Relaxed structures: LaTaN2O

In LaTaN2O, every La atom was replaced by Sc, Y or Lu. Each began in the structure of LaTaN2O, and the atoms and the lattice relaxed within its symmetry.

ScTaN2O (Pmc21), relaxed in PBEsol:
{"group": "Pmc2_1", "cell": {"a": 3.802, "b": 5.526, "c": 5.655}, "sites": [["N", "2a", 0, 0.1791, 0.4102], ["N", "2b", 0.5, 0.4238, 0.7917], ["O", "2b", 0.5, 0.077, 0.1174], ["Sc", "2a", 0, 0.1922, 0.0265], ["Ta", "2b", 0.5, 0.2712, 0.4844]]}

YTaN2O (Pmc21), relaxed in PBEsol:
{"group": "Pmc2_1", "cell": {"a": 3.945, "b": 5.533, "c": 5.689}, "sites": [["N", "2a", 0, 0.1953, 0.4293], ["N", "2b", 0.5, 0.4396, 0.7744], ["O", "2b", 0.5, 0.0768, 0.1249], ["Ta", "2b", 0.5, 0.2593, 0.4847], ["Y", "2a", 0, 0.2327, 0.0168]]}

LuTaN2O (Pmc21), relaxed in PBEsol:
{"group": "Pmc2_1", "cell": {"a": 3.902, "b": 5.528, "c": 5.671}, "sites": [["Lu", "2a", 0, 0.2177, 0.0174], ["N", "2a", 0, 0.1895, 0.4215], ["N", "2b", 0.5, 0.4314, 0.7835], ["O", "2b", 0.5, 0.0763, 0.1233], ["Ta", "2b", 0.5, 0.264, 0.4845]]}

YTaN2O (Pmc21), held on the lattice of LaTaN2O, relaxed in r2SCAN:
{"group": "Pmc2_1", "cell": {"a": 4.083, "b": 5.685, "c": 5.746}, "sites": [["N", "2a", 0, 0.2011, 0.4333], ["N", "2b", 0.5, 0.4451, 0.7673], ["O", "2b", 0.5, 0.0686, 0.1216], ["Ta", "2b", 0.5, 0.2647, 0.4863], ["Y", "2a", 0, 0.2173, 0.0219]]}

YTaN2O (Pmc21), held on the lattice of LaTaN2O, relaxed in PBEsol:
{"group": "Pmc2_1", "cell": {"a": 4.07, "b": 5.642, "c": 5.698}, "sites": [["N", "2a", 0, 0.1984, 0.4333], ["N", "2b", 0.5, 0.4438, 0.77], ["O", "2b", 0.5, 0.0729, 0.1221], ["Ta", "2b", 0.5, 0.2625, 0.4843], ["Y", "2a", 0, 0.2203, 0.0205]]}
